Crystal record: Hf3TiC2S2 (P-6m2)

Hf3TiC2S2 was modelled from Hf3TiC2S2 (P3m1) by rearranging the Ti and Hf atoms into a pattern of space group P-6m2.

VASP relaxed the cell in r2SCAN, with PBE PAW potentials (C, S, Ti_sv, Hf_pv), a 520 eV cutoff, Gaussian smearing of 0.1 eV. A copy was also relaxed with the machine-learned potential PET-MAD-S 1.6.

Computing times, on virtual CPUs of a shared Intel Xeon server
Method | k-points | One run
r2SCAN (VASP) | 11×11×2 | not given
r2SCAN (GPAW) | 11×11×2 | 4.6 min on 8 CPUs
TASK (VASP) | 11×11×2 | not given
SCAN (VASP) | 11×11×2 | not given
PET-MAD-S 1.6 | n/a | under 1 s on 1 CPU
PBEsol+DMFT (w2dynamics) | 12×12×2 | not given
One run is the wall time to compute the 16-atom cell from scratch, at fixed geometry with those k-points, plus any analysis of its bands, orbitals and charges, which differs between methods. DMFT's k-points and times are for primitive cells, which can have fewer atoms, and one run covers its bands and all the iterations of its loop.

The formation energy's elemental references include diamond-cubic C and the S8 molecule. The density of states is a broadened average over interpolated bands, and can be 20% or more from the value at the Fermi level itself. The k-mesh alone can make changes of about 3% in the density of states, so its trend here is hardly resolved.

Hexagonal, P-6m2 (No. 187), with a = 3.338 Å, c = 23.601 Å
C 2h (1/3, 2/3, 0.1169), 2h (1/3, 2/3, 0.3720)
S 1e (2/3, 1/3, 0), 1f (2/3, 1/3, 1/2), 2g (0, 0, 0.2443)
Ti 2g (0, 0, 0.0705)
Hf 2g (0, 0, 0.4233), 2i (2/3, 1/3, 0.3210), 2i (2/3, 1/3, 0.1672)

At 0 K, PET-MAD-S 1.6 finds no imaginary vibration in a supercell of 64 atoms. In r2SCAN another ordering, of space group P-3m1, lies 3 meV/atom lower.

Method | Formation energy (eV/atom) | Volume per atom (Å³) | Bulk modulus (GPa) | Density of states within 0.4 eV of E_F (states/eV per atom)
r2SCAN | −1.513 | 14.23 | n/a | 0.23
PET-MAD-S 1.6 | −1.504 | 14.32 | 162 | n/a

It has no band gap in r2SCAN, and the states at the Fermi level are mainly Hf d and Ti d. Dynamical mean-field theory (PBEsol+DMFT in w2dynamics; U = 3.7 eV and J = 0.57 eV on Ti d; a static U of 3 eV on S p) describes the paramagnet at 600 K. Such results depend on U and J, and some true Mott insulators stay metals. The paramagnet is a Fermi liquid. It has a mass enhancement of 1.1 and no large unscreened d moment.